Relaxed structures: Pb2TeS

In Pb2TeS, every Pb atom was replaced by Zn, Ge or Sn. Each began in the structure of Pb2TeS, and the atoms and the lattice relaxed within its symmetry.

Zn2TeS (P4/mmm), unstable to distortion according to a learned potential, relaxed in PBEsol (VASP):
{"group": "P4/mmm", "cell": {"a": 3.808, "c": 5.384}, "sites": [["S", "1a", 0, 0, 0], ["Te", "1d", 0.5, 0.5, 0.5], ["Zn", "1b", 0, 0, 0.5], ["Zn", "1c", 0.5, 0.5, 0]]}

Ge2TeS (P4/mmm), unstable to distortion according to a learned potential, relaxed in PBEsol (VASP):
{"group": "P4/mmm", "cell": {"a": 4.003, "c": 5.662}, "sites": [["Ge", "1b", 0, 0, 0.5], ["Ge", "1c", 0.5, 0.5, 0], ["S", "1a", 0, 0, 0], ["Te", "1d", 0.5, 0.5, 0.5]]}

Sn2TeS (P4/mmm), held on the lattice of Pb2TeS, relaxed in PBEsol (VASP):
{"group": "P4/mmm", "cell": {"a": 4.389, "c": 6.21}, "sites": [["S", "1a", 0, 0, 0], ["Sn", "1b", 0, 0, 0.5], ["Sn", "1c", 0.5, 0.5, 0], ["Te", "1d", 0.5, 0.5, 0.5]]}
